Orthorhombic SrB2Te4 from first principles

SrB2Te4 was derived from SrB2S4 (Cccm) by replacing S by Te.

How was it computed?
We optimised the atoms and lattice with plane-wave r2SCAN in our DFT code, keeping the symmetry. We then ran the hybrid HSE06 (VASP) on the result.

Computing times, on virtual CPUs of a shared AMD EPYC server
Method | k-points | One run
r2SCAN (our DFT code) | 5×5×2 | 89 s on 1 CPU
TASK (VASP) | 5×5×2 | not given
mBJ (VASP) | 5×5×2 | not given
HSE06 (VASP) | 3×3×1 | not given
revPBE0 (our DFT code) | 4×4×2 | 1.8 min on 2 CPUs
One run is the wall time to compute the 14-atom cell from scratch, at fixed geometry with those k-points, plus any analysis of its bands, orbitals and charges, which differs between methods. Semilocal runs correct the energies, forces and stresses of revPBE0 (our DFT code) for a coarse k-mesh, and a single run's time leaves them out.

Spin-orbit coupling is left out of the properties listed below, though the crystal holds Te. For the thermal conductivity, force constants were fitted to randomly displaced supercells, with k-meshes of their own, for the phonons' Boltzmann equation with three-phonon, four-phonon and isotope scattering. The crystal is perfect, ordered and at its 0 K volume, and conduction and scattering by electrons are left out. With r2SCAN or PBEsol, half of about 90 measured crystals came within a fifth and nine in ten within a factor of 2, not counting the softest and most anharmonic, for which no value is given. Heat that tunnels between modes is added, by Wigner's formula. A learned potential lacks long-range dipole forces, and is typically 10 to 25% from DFT.

Where are the atoms?
The crystal is orthorhombic (Cccm). Its primitive cell in extended XYZ format, in Å:
14
Lattice="3.0532 -5.744 0 3.0532 5.744 0 0 0 11.5338" pbc="T T T"
B 3.056 -2.821 0
B 3.05 2.821 0
B 3.056 2.821 5.767
B 3.05 -2.821 5.767
Te 1.527 2.872 1.708
Te 1.527 2.872 9.826
Te 1.527 -2.872 4.059
Te 1.527 -2.872 7.475
Te 1.486 -1.169 0
Te 4.62 1.169 0
Te 1.486 1.169 5.767
Te 4.62 -1.169 5.767
Sr 0 0 2.883
Sr 0 0 8.65

What does the calculation predict?
Property | Method and value
Band gap (eV) | r2SCAN gives 0.54, HSE06 gives 0.99
Formation energy (eV/atom) | r2SCAN gives −0.376
Volume per atom (Å³) | r2SCAN gives 28.90
Mean lattice thermal conductivity at 300 K (W/(m K)) | r2SCAN gives 2.82

In r2SCAN the gap is nearly direct; the valence edge is mainly Te p; the conduction edge is mainly Te p and B s. revPBE0 typically makes a semiconductor's gap 0.6 eV too wide. The hybrid revPBE0 in our DFT code disagrees on the band gap, giving 1.82 eV. The machine-learned potential PET-OMAD-S+D3(BJ) disagrees on the volume per atom, giving 25.62 Å³.

What is known of its stability?
At 0 K, r2SCAN finds no imaginary vibration at the zone centre.